Relaxed structures: Si

In pure Si, a fraction x of the Si atoms was replaced by Ge. Every composition used one cell of 8 atoms, and the atoms and the lattice relaxed.

Si5Ge3 (P-43m), relaxed in PBE (Quantum ESPRESSO):
{"group": "P-43m", "cell": {"a": 5.566}, "sites": [["Ge", "3d", 0, 0, 0.5], ["Si", "1b", 0.5, 0.5, 0.5], ["Si", "4e", 0.253, 0.253, 0.253]]}
